Relaxed structures: Al3B5N8

In Al3B5N8, every N atom was replaced by P or As. Each began in the structure of Al3B5N8, and the atoms and the lattice relaxed within its symmetry.

Al3B5N8 (Cm), unstable to distortion according to a learned potential, relaxed in LDA (VASP):
{"group": "Cm", "cell": {"a": 14.955, "b": 2.652, "c": 8.955, "beta": 95.45}, "sites": [["Al", "2a", 0.0683, 0, 0.0132], ["Al", "2a", 0.3055, 0, 0.7189], ["Al", "2a", 0.4386, 0, 0.2346], ["B", "2a", 0.1094, 0.5, 0.3011], ["B", "2a", 0.148, 0.5, 0.7779], ["B", "2a", 0.1554, 0, 0.5327], ["B", "2a", 0.3488, 0.5, 0.4567], ["B", "2a", 0.4054, 0.5, 0.9573], ["N", "2a", 0.088, 0, 0.2253], ["N", "2a", 0.1129, 0.5, 0.9127], ["N", "2a", 0.14, 0.5, 0.4579], ["N", "2a", 0.1693, 0, 0.6993], ["N", "2a", 0.3254, 0, 0.5222], ["N", "2a", 0.3438, 0.5, 0.8361], ["N", "2a", 0.3957, 0.5, 0.3269], ["N", "2a", 0.4456, 0, 0.0271]]}
